Relaxed structures: In5AlP6

In In5AlP6, one P atom in 18 (site 3 of 3) was replaced by Ge, Sn or Te. All runs used one cell of 36 atoms, in which the atoms and the lattice relaxed.

Ge substituting for P (site 3 of 3) in In5AlP6 (C2), 1 in 18, relaxed in r2SCAN:
36
Lattice="3.9235 -2.9315 7.8672 -2.6155 5.822 7.8519 -6.522 -8.7408 0.0114" pbc="T T T"
In -5.227 -7.766 2.585
P -3.259 -6.295 3.294
P -3.238 -0.475 3.277
In -1.274 -1.949 3.905
P -5.855 -3.402 4.617
P 0.678 -0.471 4.587
In -3.888 -10.696 5.31
In -3.892 -4.87 5.315
In -3.915 0.991 5.253
P -1.945 -3.326 5.954
P -1.973 2.505 5.989
In -0.017 -4.878 6.612
In -6.539 -1.952 6.594
In -0.005 0.973 6.569
P -4.471 -0.564 7.204
P -4.459 -6.425 7.271
P 2.051 -3.51 7.252
Al -2.592 -1.922 7.781
Al -2.63 3.875 7.84
Al -2.605 -7.792 7.91
P -0.727 -6.441 8.504
P -7.302 -3.507 8.478
P -0.729 -0.576 8.462
In 1.317 -1.963 9.148
In -5.202 0.94 9.136
In -5.24 -4.87 9.163
Ge -3.227 -3.314 9.7
P -3.245 2.495 9.696
P -3.244 -9.167 9.76
In -1.342 0.944 10.431
In -1.313 -4.877 10.473
P 0.631 2.413 11.141
In -3.909 -7.777 11.811
In -3.935 -1.998 11.822
P -1.974 -0.474 12.454
P -4.587 -3.339 13.907

Ge substituting for P (site 3 of 3) in In5AlP6 (C2), 1 in 18, relaxed in PBEsol (doubtful: it relaxed to a cell whose proportions differ from the given one's by over 8%):
36
Lattice="3.9067 -2.9185 7.8334 -2.6042 5.7956 7.8179 -6.4941 -8.7016 0.0117" pbc="T T T"
In -5.202 -7.731 2.575
P -3.244 -6.268 3.282
P -3.225 -0.475 3.264
In -1.266 -1.94 3.886
P -5.829 -3.386 4.597
P 0.677 -0.47 4.566
In -3.871 -10.649 5.286
In -3.877 -4.848 5.293
P -1.936 -3.314 5.922
P -1.964 2.49 5.958
In -0.003 0.968 6.539
In -0.018 -4.856 6.584
In -6.511 -1.943 6.566
P -4.444 -6.394 7.239
P 2.037 -3.491 7.219
P -4.455 -0.558 7.17
Al -2.579 -1.911 7.743
Al -2.621 3.858 7.803
Al -2.594 -7.757 7.879
P -7.267 -3.49 8.442
P -0.721 -0.57 8.427
P -0.719 -6.409 8.472
In -5.219 -4.85 9.124
In 1.311 -1.954 9.111
In -5.18 0.934 9.097
P -3.231 -9.13 9.725
Ge -3.215 -3.301 9.659
P -3.232 2.48 9.656
In -1.305 -4.856 10.43
In -1.337 0.938 10.388
P 0.627 2.401 11.092
In -3.893 -7.742 11.761
In -3.918 -1.99 11.775
P -1.969 -0.472 12.401
In 0.006 -1.929 13.062
P -4.566 -3.328 13.845

Sn substituting for P (site 3 of 3) in In5AlP6 (C2), 1 in 18, relaxed in r2SCAN:
36
Lattice="3.939 -2.949 7.9067 -2.6347 5.8268 7.8846 -6.5514 -8.7593 0.026" pbc="T T T"
In -5.255 -7.779 2.616
P -3.293 -6.29 3.326
P -3.21 -0.474 3.302
In -1.241 -1.956 3.898
P 0.699 -0.473 4.607
P -5.885 -3.43 4.672
In 2.64 -1.969 5.335
In -3.917 -4.881 5.37
P -1.933 -3.343 5.934
P -1.987 2.505 6.01
In -6.567 -1.957 6.633
In 0.001 0.977 6.585
In -0.018 -4.897 6.656
P -4.493 -0.555 7.208
P -4.475 -6.448 7.329
P 2.048 -3.526 7.289
Al -2.567 -1.871 7.694
Al -2.667 3.876 7.856
Al -2.624 -7.819 8.003
P -0.709 -6.488 8.55
P -7.385 -3.506 8.514
P -0.718 -0.57 8.485
In -5.403 -4.954 9.208
In 1.319 -1.979 9.191
In -5.214 0.918 9.175
P -3.261 2.488 9.717
P -3.271 -9.201 9.841
Sn -3.237 -3.338 9.751
In -1.377 0.921 10.474
In -1.213 -4.97 10.576
P 0.601 2.378 11.214
In -3.936 -7.807 11.886
In -4.026 -1.972 12.003
P -2.001 -0.484 12.514
In -0.003 -1.945 13.166
P -4.635 -3.374 14.039

Sn substituting for P (site 3 of 3) in In5AlP6 (C2), 1 in 18, relaxed in PBEsol (doubtful: it relaxed to a cell whose proportions differ from the given one's by over 8%):
36
Lattice="3.9206 -2.934 7.8652 -2.6202 5.8072 7.8457 -6.5224 -8.7274 0.0219" pbc="T T T"
In -5.226 -7.751 2.599
P -3.278 -6.266 3.309
P -3.2 -0.474 3.286
In -1.236 -1.947 3.875
P -5.86 -3.415 4.645
P 0.696 -0.473 4.581
In -3.902 -4.86 5.34
In 2.63 -1.959 5.304
P -1.925 -3.332 5.899
P -1.975 2.492 5.976
In 0.005 0.974 6.548
In -0.019 -4.872 6.623
In -6.536 -1.949 6.598
P 2.034 -3.504 7.25
P -4.476 -0.548 7.169
P -4.46 -6.424 7.282
Al -2.551 -1.855 7.653
Al -2.652 3.865 7.814
Al -2.613 -7.788 7.959
P -0.708 -0.56 8.445
P -0.703 -6.457 8.506
P -7.343 -3.492 8.47
In 1.314 -1.968 9.146
In -5.189 0.916 9.129
In -5.369 -4.938 9.155
Sn -3.228 -3.318 9.699
P -3.246 2.478 9.669
P -3.256 -9.169 9.792
In -1.37 0.921 10.423
In -1.212 -4.948 10.518
P 0.599 2.37 11.156
In -3.919 -7.775 11.822
In -4.001 -1.956 11.941
P -1.993 -0.473 12.454
In -0.006 -1.929 13.096
P -4.61 -3.361 13.961

Te substituting for P (site 3 of 3) in In5AlP6 (C2), 1 in 18, relaxed in r2SCAN:
36
Lattice="3.8927 -2.9244 7.8998 -2.6089 5.8649 7.9127 -6.5956 -8.8592 0.0217" pbc="T T T"
In -5.295 -7.876 2.617
P -3.358 -6.328 3.299
In -1.284 -1.966 3.918
P 0.653 -0.466 4.602
P -5.952 -3.469 4.671
In 2.607 -1.952 5.318
In -3.912 0.981 5.309
In -3.956 -4.911 5.357
P -1.994 -3.353 5.971
P -1.983 2.524 6.033
In -0.015 0.974 6.595
In -0.043 -4.879 6.656
In -6.576 -2.004 6.66
P -4.531 -6.524 7.278
P 2.02 -3.505 7.281
P -4.515 -0.584 7.253
Al -2.564 -1.842 7.701
Al -2.632 3.899 7.889
Al -2.685 -7.886 7.97
P -0.794 -6.511 8.5
P -7.392 -3.56 8.534
P -0.749 -0.563 8.505
In -5.497 -5.125 9.159
In 1.302 -1.958 9.185
In -5.211 0.934 9.198
P -3.339 -9.258 9.813
Te -3.316 -3.367 9.807
P -3.271 2.521 9.751
In -1.379 0.953 10.493
In -1.145 -5.097 10.59
P 0.64 -3.391 11.197
P 0.593 2.423 11.229
In -4.01 -7.897 11.884
In -4.06 -1.828 12.143
P -1.996 -0.445 12.552
P -4.682 -3.405 14.029

Te substituting for P (site 3 of 3) in In5AlP6 (C2), 1 in 18, relaxed in PBEsol (doubtful: it relaxed to a cell whose proportions differ from the given one's by over 8%):
36
Lattice="3.8733 -2.9105 7.8634 -2.5992 5.8391 7.8786 -6.5623 -8.8164 0.0217" pbc="T T T"
In -5.267 -7.839 2.607
P -3.344 -6.296 3.283
In -1.28 -1.958 3.901
P -5.926 -3.451 4.649
P 0.648 -0.464 4.582
In -3.94 -4.887 5.33
In 2.593 -1.942 5.292
In -3.896 0.976 5.287
P -1.984 -3.343 5.938
P -1.974 2.509 6.003
In -0.043 -4.857 6.624
In -6.545 -1.992 6.63
In -0.016 0.97 6.568
P -4.511 -6.489 7.241
P 2.006 -3.485 7.245
P -4.501 -0.576 7.223
Al -2.55 -1.831 7.664
Al -2.672 -7.848 7.935
Al -2.62 3.882 7.853
P -0.785 -6.476 8.462
P -7.353 -3.534 8.498
P -0.74 -0.555 8.474
In -5.469 -5.098 9.118
In 1.295 -1.951 9.145
In -5.187 0.933 9.161
P -3.258 2.51 9.712
P -3.324 -9.218 9.775
Te -3.302 -3.347 9.764
In -1.374 0.951 10.448
In -1.144 -5.067 10.54
P 0.635 -3.374 11.148
P 0.588 2.413 11.182
In -3.993 -7.86 11.83
In -4.044 -1.82 12.088
P -1.986 -0.441 12.496
P -4.662 -3.391 13.965
